Relaxed structures: CdZn4S4Se

Shear strain was applied to CdZn4S4Se between [1-100] and [0001]. The strain is the decrease of the right angle between them, in hundredths of a radian. Indices refer to the conventional cell of the ordered crystal (R3m). Only the atoms relaxed in the strained cells.

CdZn4S4Se (R3m), +2.25% shear strain between [1-100] and [0001], relaxed in PBE (VASP):
{"group": "Cm", "cell": {"a": 6.817, "b": 3.936, "c": 16.444, "beta": 96.65}, "sites": [["Cd", "2a", 0.4977, 0.5, 0.9886], ["S", "2a", 0.09, 0, 0.2619], ["S", "2a", 0.2125, 0, 0.6427], ["S", "2a", 0.4398, 0.5, 0.8329], ["S", "2a", 0.4842, 0, 0.452], ["Se", "2a", 0.1865, 0.5, 0.0653], ["Zn", "2a", 0.0322, 0.5, 0.5966], ["Zn", "2a", 0.1374, 0, 0.4062], ["Zn", "2a", 0.2434, 0.5, 0.2166], ["Zn", "2a", 0.2595, 0, 0.7871]]}

CdZn4S4Se (R3m), +4.5% shear strain between [1-100] and [0001], relaxed in PBE (VASP):
{"group": "Cm", "cell": {"a": 6.818, "b": 3.936, "c": 16.396, "beta": 95.38}, "sites": [["Cd", "2a", 0.4987, 0.5, 0.9886], ["S", "2a", 0.0921, 0, 0.2619], ["S", "2a", 0.2111, 0, 0.6427], ["S", "2a", 0.4358, 0.5, 0.833], ["S", "2a", 0.4849, 0, 0.452], ["Se", "2a", 0.1841, 0.5, 0.0654], ["Zn", "2a", 0.0324, 0.5, 0.5966], ["Zn", "2a", 0.1399, 0, 0.4062], ["Zn", "2a", 0.247, 0.5, 0.2165], ["Zn", "2a", 0.2573, 0, 0.7871]]}

CdZn4S4Se (R3m), +6.75% shear strain between [1-100] and [0001], relaxed in PBE (VASP):
{"group": "Cm", "cell": {"a": 6.821, "b": 3.936, "c": 16.35, "beta": 94.11}, "sites": [["Cd", "2a", 0.499, 0.5, 0.9886], ["S", "2a", 0.095, 0, 0.2618], ["S", "2a", 0.2096, 0, 0.6427], ["S", "2a", 0.4317, 0.5, 0.8332], ["S", "2a", 0.4856, 0, 0.452], ["Se", "2a", 0.1809, 0.5, 0.0655], ["Zn", "2a", 0.0326, 0.5, 0.5966], ["Zn", "2a", 0.1421, 0, 0.4061], ["Zn", "2a", 0.2516, 0.5, 0.2163], ["Zn", "2a", 0.2551, 0, 0.7872]]}
